Relaxed structures: NiCu

Films of NiCu with (10-11) faces were cut to different thicknesses. Each has the bulk's composition, and bare surfaces. Indices refer to the conventional cell of the ordered crystal (R-3m). On the cubic axes of the simpler crystal in which Ni and Cu aren't told apart, (10-11) is of the type {533}. The in-plane lattice was held at the bulk's, and all atoms relaxed.

The (10-11) surface of NiCu (R-3m), 4.3 Å film, spin-polarized, relaxed in r2SCAN:
8
Lattice="2.4877 0 0 -1.2439 8.2023 0 0 0 16.7425" pbc="T T F"
Cu 0 1.212 6.611
Ni 1.244 3.26 7.082
Ni 0 5.252 7.592
Cu 1.244 7.416 7.985
Cu 1.244 1.353 8.757
Ni 0 3.516 9.15
Ni 1.244 5.508 9.661
Cu 0 7.557 10.131

The (10-11) surface of NiCu (R-3m), 4.3 Å film, spin-polarized, relaxed in PBEsol:
8
Lattice="2.4761 0 0 -1.2381 8.1614 0 0 0 16.7425" pbc="T T F"
Cu 0 1.291 6.66
Ni 1.238 3.302 7.16
Ni 0 5.298 7.563
Cu 1.238 7.401 7.94
Cu 1.238 1.324 8.802
Ni 0 3.427 9.179
Ni 1.238 5.423 9.582
Cu 0 7.434 10.083

The (10-11) surface of NiCu (R-3m), 6.4 Å film, spin-polarized, relaxed in r2SCAN:
12
Lattice="2.4877 0 0 -1.2439 8.2023 0 0 0 18.8786" pbc="T T F"
Cu 0 1.264 6.573
Ni 1.244 3.312 7.127
Ni 0 5.292 7.598
Cu 1.244 7.411 7.976
Cu 1.244 1.322 8.68
Ni 0 3.436 9.201
Ni 1.244 5.521 9.677
Cu 0 7.636 10.198
Cu 0 1.546 10.903
Ni 1.244 3.665 11.28
Ni 0 5.646 11.751
Cu 1.244 7.693 12.305

The (10-11) surface of NiCu (R-3m), 6.4 Å film, spin-polarized, relaxed in PBEsol:
12
Lattice="2.4761 0 0 -1.2381 8.1614 0 0 0 18.8786" pbc="T T F"
Cu 0 1.294 6.594
Ni 1.238 3.316 7.168
Ni 0 5.296 7.604
Cu 1.238 7.396 7.96
Cu 1.238 1.331 8.7
Ni 0 3.415 9.232
Ni 1.238 5.497 9.647
Cu 0 7.581 10.179
Cu 0 1.517 10.919
Ni 1.238 3.617 11.275
Ni 0 5.596 11.711
Cu 1.238 7.619 12.284

The (10-11) surface of NiCu (R-3m), 8.5 Å film, spin-polarized, relaxed in r2SCAN:
16
Lattice="2.4877 0 0 -1.2439 8.2023 0 0 0 21.0147" pbc="T T F"
Cu 0 1.227 6.546
Ni 1.244 3.288 7.096
Ni 0 5.258 7.617
Cu 1.244 7.388 7.98
Cu 1.244 1.312 8.645
Ni 0 3.458 9.19
Ni 1.244 5.513 9.712
Cu 0 7.606 10.203
Cu 0 1.54 10.812
Ni 1.244 3.633 11.303
Ni 0 5.688 11.825
Cu 1.244 7.834 12.37
Cu 1.244 1.758 13.035
Ni 0 3.888 13.398
Ni 1.244 5.858 13.919
Cu 0 7.919 14.469

The (10-11) surface of NiCu (R-3m), 8.5 Å film, spin-polarized, relaxed in PBEsol:
16
Lattice="2.4761 0 0 -1.2381 8.1614 0 0 0 21.0147" pbc="T T F"
Cu 0 1.291 6.566
Ni 1.238 3.315 7.157
Ni 0 5.288 7.632
Cu 1.238 7.385 7.96
Cu 1.238 1.326 8.664
Ni 0 3.428 9.234
Ni 1.238 5.487 9.689
Cu 0 7.569 10.183
Cu 0 1.532 10.832
Ni 1.238 3.614 11.325
Ni 0 5.673 11.781
Cu 1.238 7.774 12.351
Cu 1.238 1.715 13.055
Ni 0 3.813 13.382
Ni 1.238 5.785 13.858
Cu 0 7.81 14.448
